Ga3PAsSb (C222)

The starting structure is that of GaSb (F-43m), with 1/3 of the Sb replaced by As and 1/3 of the Sb replaced by P in one ordered arrangement.

Method
Structure relaxed by r2SCAN in our DFT code. Relaxed separately: the hybrid HSE06 (our DFT code).

Computing times, on virtual CPUs of a shared AMD EPYC server
Method | k-points | One run
r2SCAN (our DFT code) | 5×5×5 | 94 s on 1 CPU
mBJ (VASP) | 5×5×5 | not given
MN15-L (VASP) | 5×5×5 | not given
CAM-B3LYP (VASP) | 3×3×3 | not given
HSE06 (our DFT code) | 3×3×3 | 50 s on 2 CPUs
One run is the wall time to compute the 12-atom cell from scratch, at fixed geometry with those k-points, plus any analysis of its bands, orbitals and charges, which differs between methods. Semilocal runs correct the energies, forces and stresses of HSE06 (our DFT code) for a coarse k-mesh, and a single run's time leaves them out.

Spin-orbit coupling is left out of the properties listed below, though the crystal holds Sb. The formation energy's elemental references include orthorhombic P. For the thermal conductivity, force constants were fitted to randomly displaced supercells, with k-meshes of their own, for the phonons' Boltzmann equation with three-phonon, four-phonon and isotope scattering. The crystal is perfect, ordered and at its 0 K volume, and conduction and scattering by electrons are left out. With r2SCAN or PBEsol, half of about 90 measured crystals came within a fifth and nine in ten within a factor of 2, not counting the softest and most anharmonic, for which no value is given. A random alloy can conduct several times less than an ordered one, and tens of times less if its masses differ widely. A learned potential lacks long-range dipole forces, and is typically 10 to 25% from DFT. The HSE06 k-mesh is coarse, which can put its gap about 0.1 eV off.

Structure
The crystal is orthorhombic (C222). Its primitive cell in extended XYZ format, in Å:
12
Lattice="2.8751 -8.6269 0 2.8751 8.6269 0 0 0 5.7508" pbc="T T T"
P 2.875 0 0
P 0 0 2.875
Ga 1.438 4.313 4.165
Ga 4.263 1.309 4.291
Ga 4.263 -1.309 1.46
Ga 1.487 -1.309 4.291
Ga 1.438 -4.313 1.586
Ga 1.487 1.309 1.46
As 2.875 -2.785 2.875
As 2.875 2.785 2.875
Sb 2.875 -5.782 0
Sb 2.875 5.782 0

Properties
Band gap (eV): r2SCAN gives 0.64, HSE06 gives 0.97
Formation energy (eV/atom): r2SCAN gives −0.355, HSE06 gives −0.361
Volume per atom (Å³): r2SCAN gives 23.77, HSE06 gives 23.91
Mean lattice thermal conductivity at 300 K (W/(m K)): r2SCAN gives 21.5

In r2SCAN the gap is direct. CAM-B3LYP typically makes a semiconductor's gap 2.5 eV too wide. The hybrid CAM-B3LYP in the program VASP disagrees on the band gap, giving 3.27 eV. Rev-vdW-DF2 in the program VASP disagrees on the band gap, giving 0.16 eV.

Stability
At 0 K, r2SCAN finds no imaginary vibration at the zone centre.